Relaxed structures: NbVO5

In NbVO5, one Nb atom in 4 was replaced by Sn, Hf or Ta. All runs used one cell of 28 atoms, in which the atoms and the lattice relaxed.

NbVO5 (started in Cm), relaxed in r2SCAN+rVV10:
28
Lattice="-6.0778 1.8473 -4.0049 6.1902 -1.8474 -4.0068 -6.1343 -5.543 0.0009" pbc="T T T"
O -1.694 -3.696 -6.08
O -1.694 0 -6.08
O -4.211 -5.543 -6.038
O -4.211 -1.848 -6.038
Nb -1.748 -3.695 -4.31
Nb -7.882 -1.848 -4.309
Nb 4.386 -1.848 -4.311
Nb -1.748 0 -4.31
O -5.982 -5.543 -4.007
O -2.281 -5.543 -4.014
O -12.116 -3.695 -4.006
O -8.415 -3.696 -4.013
O -3.891 -3.695 -3.977
O 0.152 -3.695 -4.008
O 3.853 -3.695 -4.015
O -10.025 -1.848 -3.976
O -5.982 -1.847 -4.007
O -2.281 -1.848 -4.014
O 2.243 -1.847 -3.978
O -3.891 0 -3.977
V -4.281 -5.543 -3.617
V -10.415 -3.695 -3.616
V 1.853 -3.695 -3.618
V -4.281 -1.848 -3.617
O -1.75 -3.696 -2.074
O -1.75 0 -2.074
O -4.267 -5.543 -2.032
O -4.267 -1.848 -2.032

Sn substituting for Nb in NbVO5 (Cm), 1 in 4, spin-polarized, relaxed in r2SCAN:
28
Lattice="-6.1856 1.8645 -3.9392 6.2804 -1.8644 -3.9105 -6.2344 -5.5981 -0.0143" pbc="T T T"
O -1.669 0.026 -5.98
O -4.34 -5.612 -5.93
O -1.685 -3.738 -5.909
O -4.316 -1.847 -5.938
Nb 4.444 -1.863 -4.172
Nb -1.799 0 -4.186
O -6.09 -5.591 -3.952
O -2.368 -5.61 -3.986
O -8.611 -3.784 -3.961
O -12.322 -3.734 -3.99
Nb -1.797 -3.733 -4.026
O 0.165 -3.73 -3.96
Sn -8.052 -1.868 -4.037
O -6.026 -1.873 -3.956
O -2.356 -1.858 -3.994
O -3.944 -3.745 -3.906
O 3.87 -3.675 -3.928
O -10.211 -1.871 -3.913
O 2.266 -1.854 -3.913
O -3.954 0.004 -3.919
V -4.38 -5.601 -3.608
V -10.612 -3.747 -3.615
V 1.865 -3.716 -3.595
V -4.378 -1.863 -3.596
O -1.705 -3.733 -2.092
O -1.727 -0.02 -2.057
O -4.355 -5.602 -2.013
O -4.334 -1.867 -1.994

Sn substituting for Nb in NbVO5 (Cm), 1 in 4, spin-polarized, relaxed in PBEsol:
28
Lattice="-6.1855 1.863 -3.9202 6.2811 -1.8634 -3.893 -6.2342 -5.5926 -0.014" pbc="T T T"
O -1.653 0.028 -5.955
O -4.345 -5.61 -5.894
O -1.68 -3.736 -5.882
O -4.318 -1.843 -5.901
Nb 4.439 -1.858 -4.137
Nb -1.802 -0.003 -4.15
O -2.371 -5.604 -3.973
O -12.325 -3.737 -3.971
Nb -1.799 -3.731 -4.005
Sn -8.052 -1.866 -4.019
O -2.357 -1.857 -3.982
O -6.091 -5.584 -3.933
O -8.622 -3.785 -3.946
O -3.942 -3.741 -3.892
O 0.164 -3.724 -3.946
O 3.859 -3.668 -3.912
O -10.222 -1.87 -3.891
O -6.018 -1.87 -3.937
O 2.27 -1.851 -3.894
O -3.946 0.001 -3.898
V -4.381 -5.593 -3.601
V -10.616 -3.742 -3.605
V 1.863 -3.712 -3.587
V -4.37 -1.863 -3.587
O -1.7 -3.729 -2.089
O -4.355 -5.594 -1.996
O -4.324 -1.868 -1.975
O -1.714 -0.019 -2.05

Sn substituting for Nb in NbVO5 (Cm), 1 in 4, spin-polarized, relaxed in r2SCAN+rVV10:
28
Lattice="-6.176 1.8629 -3.9235 6.2725 -1.8621 -3.8973 -6.2222 -5.5806 -0.0123" pbc="T T T"
O -1.657 0.037 -5.965
O -4.331 -5.597 -5.897
O -1.679 -3.726 -5.894
O -4.309 -1.842 -5.904
Nb 4.439 -1.859 -4.156
Nb -1.795 0.003 -4.168
O -2.364 -5.592 -3.975
O -12.3 -3.72 -3.976
Nb -1.791 -3.72 -4.016
Sn -8.038 -1.857 -4.025
O -2.354 -1.85 -3.985
O -6.078 -5.574 -3.934
O -8.599 -3.768 -3.943
O -3.938 -3.732 -3.892
O 0.167 -3.72 -3.949
O 3.864 -3.666 -3.91
O -10.198 -1.86 -3.896
O -6.016 -1.868 -3.937
O 2.262 -1.851 -3.898
O -3.949 0.005 -3.905
V -4.369 -5.589 -3.592
V -10.593 -3.735 -3.597
V 1.864 -3.713 -3.58
V -4.369 -1.86 -3.581
O -1.696 -3.719 -2.086
O -1.721 -0.02 -2.056
O -4.34 -5.585 -1.994
O -4.319 -1.861 -1.976

Hf substituting for Nb in NbVO5 (Cm), 1 in 4, spin-polarized, relaxed in r2SCAN:
28
Lattice="-6.1057 1.8995 -4.0655 6.2095 -1.8826 -4.0444 -6.1297 -5.5802 0.006" pbc="T T T"
O -4.23 -5.586 -6.154
O -1.712 0.043 -6.155
O -1.579 -3.674 -6.106
O -4.122 -1.863 -6.142
Nb 4.383 -1.852 -4.385
Nb -1.755 0.04 -4.387
Nb -1.754 -3.698 -4.296
O -5.905 -1.899 -4.197
O -2.277 -5.569 -4.098
O -5.982 -5.518 -4.061
O -8.48 -3.724 -4.088
O 3.822 -3.678 -4.103
Hf -7.895 -1.813 -4.12
O -2.275 -1.828 -4.078
O -6.028 1.86 -4.093
O -3.822 -3.711 -3.957
O -10.095 -1.806 -4.025
O 2.219 -1.834 -4.027
O -3.921 0.007 -4.028
O 0.127 -3.71 -3.915
V -4.28 -5.642 -3.653
V -10.451 -3.765 -3.691
V 1.879 -3.797 -3.653
V -4.274 -1.867 -3.66
O -4.273 -5.614 -2.068
O -1.698 -3.698 -2.148
O -4.375 -1.839 -2.073
O -1.771 0.04 -2.106

Hf substituting for Nb in NbVO5 (Cm), 1 in 4, spin-polarized, relaxed in PBEsol (doubtful):
28
Lattice="-6.1796 1.8696 -3.9428 6.2693 -1.8611 -3.903 -6.2265 -5.603 -0.0119" pbc="T T T"
O -1.693 0.037 -5.978
O -4.341 -5.604 -5.924
O -1.582 -3.744 -5.901
O -4.311 -1.861 -5.923
Nb 4.41 -1.85 -4.154
Nb -1.805 0.017 -4.175
Nb -1.826 -3.724 -4.05
Hf -8.031 -1.859 -4.079
O -2.38 -5.601 -3.978
O -8.631 -3.775 -3.979
O 0.17 -3.697 -3.95
O -2.345 -1.843 -3.99
O -6.101 1.842 -3.97
O -6.098 -5.561 -3.949
O -3.921 -3.727 -3.899
O 3.836 -3.666 -3.935
O -10.23 -1.866 -3.91
O -6.002 -1.88 -3.944
O 2.244 -1.822 -3.896
O -3.964 -0.001 -3.911
V -4.384 -5.641 -3.6
V -10.613 -3.773 -3.622
V 1.852 -3.779 -3.587
V -4.347 -1.877 -3.587
O -1.604 -3.742 -2.114
O -1.747 0.005 -2.053
O -4.369 -5.597 -1.997
O -4.327 -1.868 -1.974

Hf substituting for Nb in NbVO5 (Cm), 1 in 4, spin-polarized, relaxed in r2SCAN+rVV10:
28
Lattice="-6.1006 1.9015 -4.0365 6.2062 -1.8863 -4.0191 -6.1156 -5.5561 0.0064" pbc="T T T"
O -4.211 -5.562 -6.096
O -1.547 -3.648 -6.072
O -4.098 -1.855 -6.086
O -1.714 0.045 -6.128
Nb 4.384 -1.853 -4.355
Nb -1.754 0.043 -4.356
Nb -1.748 -3.685 -4.263
O -5.894 -1.9 -4.185
O -2.271 -5.551 -4.073
O -8.467 -3.702 -4.06
O 3.82 -3.675 -4.088
Hf -7.88 -1.797 -4.097
O -6.024 1.857 -4.061
O -5.968 -5.496 -4.038
O -10.082 -1.795 -3.998
O -2.273 -1.819 -4.044
O 2.214 -1.839 -4.004
O -3.92 0.009 -4
O -3.815 -3.701 -3.932
O 0.132 -3.709 -3.87
V -10.433 -3.732 -3.662
V -4.269 -5.619 -3.631
V 1.884 -3.784 -3.627
V -4.269 -1.852 -3.635
O -1.685 -3.681 -2.141
O -1.765 0.049 -2.105
O -4.26 -5.596 -2.043
O -4.382 -1.832 -2.047

Ta substituting for Nb in NbVO5 (Cm), 1 in 4, relaxed in r2SCAN:
28
Lattice="-6.0938 1.8546 -4.0086 6.2035 -1.8548 -4.0062 -6.1486 -5.564 -0.0014" pbc="T T T"
O -4.226 -5.571 -6.052
O -1.702 -3.711 -6.067
O -4.234 -1.85 -6.05
O -1.695 0.005 -6.076
Nb -1.754 -3.709 -4.285
Ta -7.921 -1.855 -4.29
Nb 4.396 -1.851 -4.307
Nb -1.755 -0.005 -4.308
O -5.998 -5.579 -4.009
O -2.296 -5.564 -4.025
O -12.143 -3.69 -4.015
O -8.424 -3.715 -4.015
O -3.91 -3.711 -3.982
O 0.158 -3.718 -4.021
O 3.876 -3.704 -4.009
O -10.022 -1.854 -3.982
O -6.008 -1.852 -3.996
O -2.297 -1.856 -4.029
O 2.252 -1.859 -3.98
O -3.902 0.004 -3.985
V -4.295 -5.559 -3.627
V -10.442 -3.72 -3.63
V 1.855 -3.697 -3.626
V -4.305 -1.859 -3.629
O -1.748 -3.707 -2.075
O -1.753 -0.006 -2.069
O -4.276 -5.563 -2.043
O -4.271 -1.854 -2.046

Ta substituting for Nb in NbVO5 (Cm), 1 in 4, relaxed in PBEsol:
28
Lattice="-6.094 1.8536 -3.975 6.2049 -1.8535 -3.9742 -6.1489 -5.5587 -0.0003" pbc="T T T"
O -4.226 -5.566 -5.992
O -1.696 -3.708 -6.026
O -4.232 -1.848 -5.99
O -1.689 0.007 -6.036
Nb 4.394 -1.848 -4.256
Nb -1.758 -0.005 -4.257
Nb -1.756 -3.705 -4.231
Ta -7.924 -1.852 -4.236
O -6 -5.572 -3.976
O -2.298 -5.558 -3.995
O -12.146 -3.688 -3.983
O -8.43 -3.712 -3.984
O -3.907 -3.707 -3.951
O 0.157 -3.713 -3.991
O 3.872 -3.699 -3.979
O -6.007 -1.851 -3.964
O -2.3 -1.854 -4
O -3.9 0.004 -3.953
O -10.025 -1.851 -3.949
O 2.254 -1.856 -3.949
V -4.294 -5.554 -3.608
V -10.443 -3.718 -3.609
V 1.857 -3.694 -3.608
V -4.302 -1.859 -3.61
O -1.742 -3.703 -2.068
O -1.749 -0.005 -2.061
O -4.274 -5.557 -2.016
O -4.267 -1.853 -2.018

Ta substituting for Nb in NbVO5 (Cm), 1 in 4, relaxed in r2SCAN+rVV10:
28
Lattice="-6.0881 1.8511 -3.9803 6.1998 -1.851 -3.9809 -6.1433 -5.5509 0.0003" pbc="T T T"
O -4.218 -5.558 -5.999
O -1.699 -3.703 -6.037
O -4.226 -1.846 -5.997
O -1.691 0.007 -6.047
Ta -7.913 -1.849 -4.252
Nb 4.394 -1.846 -4.275
Nb -1.752 -0.005 -4.275
Nb -1.75 -3.7 -4.25
O -5.993 -5.567 -3.981
O -2.295 -5.551 -3.998
O -12.132 -3.678 -3.988
O -8.419 -3.706 -3.986
O -3.908 -3.702 -3.957
O 0.159 -3.711 -3.998
O 3.872 -3.695 -3.982
O -2.297 -1.851 -4.003
O 2.248 -1.855 -3.956
O -10.016 -1.848 -3.955
O -6.002 -1.847 -3.968
O -3.901 0.005 -3.96
V -4.29 -5.547 -3.603
V -10.432 -3.712 -3.604
V 1.856 -3.69 -3.604
V -4.299 -1.856 -3.605
O -1.744 -3.698 -2.07
O -1.752 -0.006 -2.066
O -4.267 -5.549 -2.017
O -4.26 -1.85 -2.019
